Relaxed structures: IrSi

In IrSi, every Ir atom was replaced by Ru, Pd or Pt. Each began in the structure of IrSi, and the atoms and the lattice relaxed within its symmetry.

PtSi (P213), unstable to distortion according to a learned potential, relaxed in PBEsol (VASP):
{"group": "P2_13", "cell": {"a": 4.9}, "sites": [["Pt", "4a", 0.1981, 0.1981, 0.1981], ["Si", "4a", 0.1825, 0.3175, 0.6825]]}

PtSi (P213), unstable to distortion according to a learned potential, relaxed in r2SCAN (VASP):
{"group": "P2_13", "cell": {"a": 4.934}, "sites": [["Pt", "4a", 0.2036, 0.2036, 0.2036], ["Si", "4a", 0.1854, 0.3146, 0.6854]]}
